Relaxed structures: Sn2Si3

One point defect at a time was put into Sn2Si3: Sn-on-Si antisite (site 1 of 3); Sn-on-Si antisite (site 2 of 3); Si vacancy (site 3 of 3). The perfect cell has 30 atoms. Its lattice was held, and the atoms relaxed.

Sn2Si3 (I-4m2), relaxed in r2SCAN:
{"group": "I-4m2", "cell": {"a": 4.165, "c": 29.577}, "sites": [["Si", "4e", 0, 0, 0.3021], ["Si", "4f", 0, 0.5, 0.1554], ["Si", "4f", 0, 0.5, 0.5517], ["Sn", "2b", 0, 0, 0.5], ["Sn", "2d", 0, 0.5, 0.75], ["Sn", "4e", 0, 0, 0.1033]]}

Sn2Si3 (I-4m2), relaxed in PBEsol:
{"group": "I-4m2", "cell": {"a": 4.154, "c": 29.444}, "sites": [["Si", "4e", 0, 0, 0.3021], ["Si", "4f", 0, 0.5, 0.1556], ["Si", "4f", 0, 0.5, 0.5517], ["Sn", "2b", 0, 0, 0.5], ["Sn", "2d", 0, 0.5, 0.75], ["Sn", "4e", 0, 0, 0.1034]]}

A neutral Sn-on-Si antisite (site 1 of 3) in Sn2Si3 (I-4m2), 30-atom cell, relaxed in r2SCAN:
30
Lattice="4.1655 4.1655 0 8.331 -4.1655 0 2.0827 2.0827 -14.7884" pbc="T T T"
Sn 12.509 0.015 -14.764
Sn 8.319 4.151 -14.764
Sn 8.331 0 -14.744
Si 6.24 0.008 -13.244
Si 10.422 -0.008 -13.244
Si 6.248 4.165 -13.245
Sn 2.09 2.074 -11.733
Sn 6.241 2.092 -11.733
Sn 10.414 2.083 -11.735
Si 4.165 2.083 -10.205
Si 8.326 2.095 -10.207
Si 12.502 2.071 -10.207
Si 4.181 0.017 -8.954
Si 8.331 0 -8.985
Si 4.15 4.148 -8.954
Sn 6.248 4.165 -7.457
Sn 6.277 -0.018 -7.428
Sn 10.384 0.018 -7.428
Si 10.261 -2.085 -5.947
Si 6.401 2.085 -5.947
Si 10.414 2.083 -5.856
Si 8.289 -2.067 -4.6
Sn 4.165 2.083 -4.601
Si 8.373 2.067 -4.6
Sn 8.331 0 -3.064
Sn 4.167 -0.119 -2.954
Sn 12.495 0.119 -2.954
Si 2.083 0 -1.463
Si 6.275 -0.02 -1.495
Si 10.387 0.02 -1.495

A neutral Sn-on-Si antisite (site 1 of 3) in Sn2Si3 (I-4m2), 30-atom cell, relaxed in PBEsol:
30
Lattice="4.1543 4.1543 0 8.3086 -4.1543 0 2.0771 2.0771 -14.7222" pbc="T T T"
Sn 8.309 0 -14.675
Sn 12.475 0.016 -14.697
Sn 8.297 4.138 -14.697
Si 6.222 0.009 -13.181
Si 10.395 -0.009 -13.181
Si 6.231 4.154 -13.185
Sn 2.085 2.067 -11.675
Sn 6.224 2.088 -11.675
Sn 10.386 2.077 -11.678
Si 4.154 2.077 -10.155
Si 8.303 2.091 -10.157
Si 12.468 2.064 -10.157
Si 4.171 0.017 -8.915
Si 8.309 0 -8.95
Si 4.137 4.137 -8.915
Sn 6.262 -0.02 -7.397
Sn 10.355 0.02 -7.397
Sn 6.231 4.154 -7.428
Si 10.233 -2.08 -5.923
Si 6.384 2.08 -5.923
Si 10.386 2.077 -5.83
Si 8.267 -2.064 -4.584
Sn 4.154 2.077 -4.586
Si 8.351 2.064 -4.584
Sn 8.309 0 -3.056
Sn 4.156 -0.119 -2.94
Sn 12.461 0.119 -2.94
Si 2.077 0 -1.456
Si 6.262 -0.021 -1.49
Si 10.355 0.021 -1.49

A neutral Sn-on-Si antisite (site 2 of 3) in Sn2Si3 (I-4m2), 30-atom cell, relaxed in r2SCAN:
30
Lattice="4.1655 4.1655 0 8.331 -4.1655 0 2.0827 2.0827 -14.7884" pbc="T T T"
Sn 8.336 -0.016 -14.774
Sn 4.165 4.165 -14.772
Sn 8.326 4.181 -14.774
Si 6.248 0 -13.259
Si 10.419 -0.01 -13.261
Si 6.243 4.176 -13.261
Sn 6.243 2.091 -11.751
Sn 10.419 2.075 -11.751
Sn 2.083 2.083 -11.747
Si 4.155 2.071 -10.218
Si 8.331 2.083 -10.231
Si 12.507 2.094 -10.218
Si 4.186 -0.018 -8.969
Si 8.31 0.018 -8.969
Si 4.165 4.165 -8.998
Sn 10.414 0.115 -7.492
Sn 6.248 4.051 -7.492
Sn 6.248 0 -7.391
Si 6.29 2.066 -5.853
Si 10.372 2.099 -5.853
Sn 2.083 2.083 -5.843
Si 8.331 2.083 -4.597
Si 8.176 -2.086 -4.503
Si 4.321 2.086 -4.503
Sn 4.198 -0.019 -3.022
Sn 8.298 0.019 -3.022
Sn 4.165 4.165 -2.989
Si 2.103 0.018 -1.511
Si 6.248 0 -1.474
Si 10.393 -0.018 -1.511

A neutral Sn-on-Si antisite (site 2 of 3) in Sn2Si3 (I-4m2), 30-atom cell, relaxed in PBEsol:
30
Lattice="4.1543 4.1543 0 8.3086 -4.1543 0 2.0771 2.0771 -14.7222" pbc="T T T"
Sn 8.313 -0.018 -14.706
Sn 4.154 4.154 -14.705
Sn 8.304 4.172 -14.706
Si 6.231 0 -13.196
Si 10.392 -0.012 -13.199
Si 6.225 4.166 -13.199
Sn 2.077 2.077 -11.689
Sn 6.226 2.087 -11.694
Sn 10.391 2.068 -11.694
Si 4.145 2.065 -10.168
Si 8.309 2.077 -10.182
Si 12.472 2.09 -10.168
Si 4.154 4.154 -8.962
Si 4.178 -0.018 -8.931
Si 8.285 0.018 -8.931
Sn 10.386 0.115 -7.463
Sn 6.231 4.039 -7.463
Sn 6.231 0 -7.357
Sn 2.077 2.077 -5.817
Si 6.274 2.062 -5.828
Si 10.343 2.092 -5.828
Si 8.309 2.077 -4.581
Si 8.153 -2.081 -4.485
Si 4.31 2.081 -4.485
Sn 4.189 -0.021 -3.011
Sn 8.274 0.021 -3.011
Sn 4.154 4.154 -2.976
Si 2.1 0.019 -1.507
Si 6.231 0 -1.465
Si 10.363 -0.019 -1.507

A neutral Si vacancy (site 3 of 3) in Sn2Si3 (I-4m2), 30-atom cell, relaxed in r2SCAN:
29
Lattice="4.1655 4.1655 0 8.331 -4.1655 0 2.0827 2.0827 -14.7884" pbc="T T T"
Sn 8.331 0 -14.761
Sn 4.451 4.138 -14.706
Sn 8.045 4.193 -14.706
Si 10.525 -0.121 -13.253
Si 6.137 0.121 -13.253
Sn 2.107 1.774 -11.814
Sn 10.414 2.083 -11.767
Sn 6.224 2.391 -11.814
Si 4.165 2.083 -10.215
Si 8.314 2.101 -10.231
Si 12.513 2.065 -10.231
Si 4.19 0.001 -8.959
Si 8.331 0 -8.983
Si 12.472 -0.001 -8.959
Sn 6.259 -0.002 -7.406
Sn 10.403 0.002 -7.406
Sn 6.248 4.165 -7.422
Si 2.083 2.082 -5.852
Si 6.248 2.084 -5.852
Si 10.414 2.083 -5.853
Si 8.327 -2.075 -4.596
Si 4.165 2.083 -4.577
Si 8.335 2.075 -4.596
Sn 4.169 -0.027 -3.032
Sn 8.331 0 -3.013
Sn 12.493 0.027 -3.032
Si 2.083 0 -1.499
Si 6.235 0.024 -1.481
Si 10.427 -0.024 -1.481

A neutral Si vacancy (site 3 of 3) in Sn2Si3 (I-4m2), 30-atom cell, relaxed in PBEsol:
29
Lattice="4.1543 4.1543 0 8.3086 -4.1543 0 2.0771 2.0771 -14.7222" pbc="T T T"
Sn 8.309 0 -14.7
Sn 4.475 4.135 -14.566
Sn 7.988 4.174 -14.566
Si 10.49 -0.116 -13.193
Si 6.128 0.116 -13.193
Sn 2.093 1.735 -11.826
Sn 6.215 2.42 -11.826
Sn 10.386 2.077 -11.713
Si 4.154 2.077 -10.215
Si 8.277 2.098 -10.2
Si 12.495 2.056 -10.2
Si 8.309 0 -8.96
Si 4.179 0.01 -8.945
Si 12.438 -0.01 -8.945
Sn 6.242 -0.003 -7.382
Sn 10.376 0.003 -7.382
Sn 6.231 4.154 -7.401
Si 2.078 2.077 -5.825
Si 6.231 2.078 -5.825
Si 10.386 2.077 -5.826
Si 8.305 -2.07 -4.572
Si 8.313 2.07 -4.572
Si 4.154 2.077 -4.548
Sn 4.146 -0.028 -2.998
Sn 8.309 0 -2.988
Sn 12.471 0.028 -2.998
Si 6.215 0.044 -1.458
Si 10.402 -0.044 -1.458
Si 2.077 0 -1.438
